Relaxed structures: PdAuIn

Films of PdAuIn with (11-20) faces were cut to different thicknesses. Each has the bulk's composition, and bare surfaces. Indices refer to the conventional cell of the ordered crystal (R-3m). The in-plane lattice was held at the bulk's, and all atoms relaxed.

PdAuIn (R-3m), relaxed in r2SCAN:
{"group": "R-3m", "cell": {"a": 4.437, "c": 20.558}, "sites": [["Au", "6c", 0, 0, 0.2694], ["In", "3a", 0, 0, 0], ["In", "3b", 0, 0, 0.5], ["Pd", "6c", 0, 0, 0.1297]]}

PdAuIn (R-3m), relaxed in PBEsol:
{"group": "R-3m", "cell": {"a": 4.412, "c": 20.276}, "sites": [["Au", "6c", 0, 0, 0.27], ["In", "3a", 0, 0, 0], ["In", "3b", 0, 0, 0.5], ["Pd", "6c", 0, 0, 0.1304]]}

The (11-20) surface of PdAuIn (R-3m), 4.4 Å film, relaxed in r2SCAN:
12
Lattice="7.3163 0.0201 0 -2.7106 7.1911 0 0 0 15.206" pbc="T T F"
In 3.658 0.01 6.234
In -1.355 3.596 6.156
Pd 3.337 2.634 6.49
Pd 1.269 4.577 6.49
Au 0.652 1.997 7.118
Au 3.954 5.214 7.118
Au 5.309 1.619 8.088
Au -0.703 5.592 8.088
Pd 2.624 0.982 8.716
Pd 1.981 6.23 8.716
In 2.303 3.606 8.972
In 0 0 9.05

The (11-20) surface of PdAuIn (R-3m), 4.4 Å film, relaxed in PBEsol:
12
Lattice="7.2228 0.0004 0 -2.6952 7.1504 0 0 0 15.206" pbc="T T F"
In 3.611 0 6.25
In -1.348 3.575 6.164
Pd 3.284 2.614 6.496
Pd 1.244 4.537 6.496
Au 0.641 1.967 7.107
Au 3.887 5.183 7.107
Au 5.234 1.608 8.099
Au -0.707 5.543 8.099
Pd 2.591 0.962 8.71
Pd 1.936 6.189 8.71
In 0 0 9.042
In 2.264 3.575 8.956

The (11-20) surface of PdAuIn (R-3m), 6.6 Å film, relaxed in r2SCAN:
18
Lattice="7.3163 0.0201 0 -2.7106 7.1911 0 0 0 17.412" pbc="T T F"
In 3.658 0.01 6.309
Pd 3.458 2.634 6.517
In -1.355 3.596 6.455
Pd 1.147 4.577 6.517
Au 0.779 1.856 6.769
Au 3.827 5.356 6.769
In 0 0 8.706
Pd 2.556 0.902 8.706
Au 5.192 1.936 8.706
In 2.303 3.606 8.706
Au -0.586 5.275 8.706
Pd 2.05 6.31 8.706
Au 0.779 1.856 10.643
Au 3.827 5.356 10.643
Pd 3.458 2.634 10.896
Pd 1.147 4.577 10.896
In -1.355 3.596 10.957
In 3.658 0.01 11.103

The (11-20) surface of PdAuIn (R-3m), 6.6 Å film, relaxed in PBEsol:
18
Lattice="7.2228 0.0004 0 -2.6952 7.1504 0 0 0 17.412" pbc="T T F"
In 3.611 0 6.32
Pd 3.392 2.611 6.522
In -1.348 3.575 6.453
Pd 1.136 4.54 6.522
Au 0.752 1.841 6.795
Au 3.776 5.31 6.795
In 0 0 8.706
Pd 2.536 0.889 8.706
Au 5.136 1.923 8.706
In 2.264 3.575 8.706
Au -0.608 5.228 8.706
Pd 1.991 6.262 8.706
Au 0.752 1.841 10.617
Au 3.776 5.31 10.617
Pd 3.392 2.611 10.89
Pd 1.136 4.54 10.89
In -1.348 3.575 10.959
In 3.611 0 11.092

The (11-20) surface of PdAuIn (R-3m), 8.8 Å film, relaxed in r2SCAN:
24
Lattice="7.3163 0.0201 0 -2.7106 7.1911 0 0 0 19.618" pbc="T T F"
In -1.355 3.596 6.246
In 3.658 0.01 6.349
Pd 3.371 2.639 6.402
Pd 1.235 4.573 6.402
Au 0.625 1.918 7.04
Au 3.98 5.293 7.04
Au 5.229 1.863 8.43
Au -0.623 5.348 8.43
Pd 2.542 0.929 8.717
In 2.303 3.606 8.673
Pd 2.064 6.282 8.717
In 0 0 9.089
In -1.355 3.596 10.529
In 3.658 0.01 10.945
Pd 3.419 2.686 10.901
Pd 1.186 4.525 10.901
Au 0.732 1.752 11.188
Au 3.873 5.459 11.188
Au 5.336 1.697 12.578
Au -0.73 5.514 12.578
Pd 2.59 0.977 13.216
Pd 2.015 6.234 13.216
In 2.303 3.606 13.269
In 0 0 13.372

The (11-20) surface of PdAuIn (R-3m), 8.8 Å film, relaxed in PBEsol:
24
Lattice="7.2228 0.0004 0 -2.6952 7.1504 0 0 0 19.618" pbc="T T F"
In -1.348 3.575 6.225
In 3.611 0 6.358
Pd 3.303 2.616 6.417
Pd 1.225 4.534 6.417
Au 0.595 1.904 7.078
Au 3.932 5.247 7.078
Au 5.167 1.828 8.399
Au -0.639 5.323 8.399
Pd 2.517 0.922 8.715
In 2.264 3.575 8.691
Pd 2.011 6.229 8.715
In 0 0 9.136
In -1.348 3.575 10.482
In 3.611 0 10.927
Pd 3.358 2.654 10.903
Pd 1.169 4.497 10.903
Au 0.708 1.748 11.219
Au 3.819 5.403 11.219
Au 5.28 1.672 12.54
Au -0.752 5.479 12.54
Pd 2.572 0.959 13.201
Pd 1.955 6.192 13.201
In 2.264 3.575 13.26
In 0 0 13.393
